Crystal record: Cd4ZnS3Te2 (Cm)

Cd4ZnS3Te2 was derived from Cd4HgS3Te2 (Cm; itself made from CdS by substitution) by replacing Hg by Zn.

The geometry is from r2SCAN (VASP, 450 eV cutoff) under symmetry constraints. Single-point runs followed with the hybrid HSE06 (VASP). Values from PBEsol (VASP) and the machine-learned potential MACE-MPA-0 follow a separate relaxation.

Computing times, on virtual CPUs of a shared Intel Xeon server
Method | k-points | One run
r2SCAN (VASP) | 6×6×6 | 3.5 min on 12 CPUs
PBEsol (VASP) | 6×6×6 | 4.3 min on 2 CPUs
HSE06 (VASP) | 3×3×3 | 2.9 min on 16 CPUs
MACE-MPA-0 | n/a | under 1 s on 1 CPU
One run is the wall time to compute the 10-atom cell from scratch, at fixed geometry with those k-points, plus any analysis of its bands, orbitals and charges, which differs between methods.

Spin-orbit coupling is left out of the properties listed below, though the crystal holds Te. The formation energy's elemental references include the S8 molecule.

Band gap (eV): r2SCAN gives 1.02, HSE06 gives 1.49, PBEsol gives 0.53
Formation energy (eV/atom): r2SCAN gives −0.696, PBEsol gives −0.521, MACE-MPA-0 gives −0.578
Volume per atom (Å³): r2SCAN gives 27.78, PBEsol gives 27.07, MACE-MPA-0 gives 28.71
Bulk modulus (GPa): MACE-MPA-0 gives 45
Harmonic-mean electron mass (m_e): r2SCAN gives 0.122, PBEsol gives 0.082

In r2SCAN the gap is direct; the valence edge is mainly Te p; the conduction edge is mainly Cd s and S s.

At 0 K, MACE-MPA-0 finds no imaginary vibration in a supercell of 80 atoms.

The crystal is monoclinic (Cm). Its primitive cell in fractional coordinates:
a, b, c = 4.294, 7.412, 9.557 Å; α, β, γ = 75.25°, 102.98°, 106.84°
S 0.4032 0.9487 0.8577
S 0.6044 0.5628 0.646
S 0.9875 0.7276 0.2474
Cd 0.9902 0.9759 0.0046
Cd 0.2019 0.6223 0.7815
Cd 0.417 0.2094 0.6246
Cd 0.5824 0.7758 0.3889
Te 0.799 0.1529 0.4451
Te 0.2048 0.357 0.0526
Zn 0.8095 0.4176 0.2014

Zn has 1 S at 2.32 and 3 Te at 2.64 Å.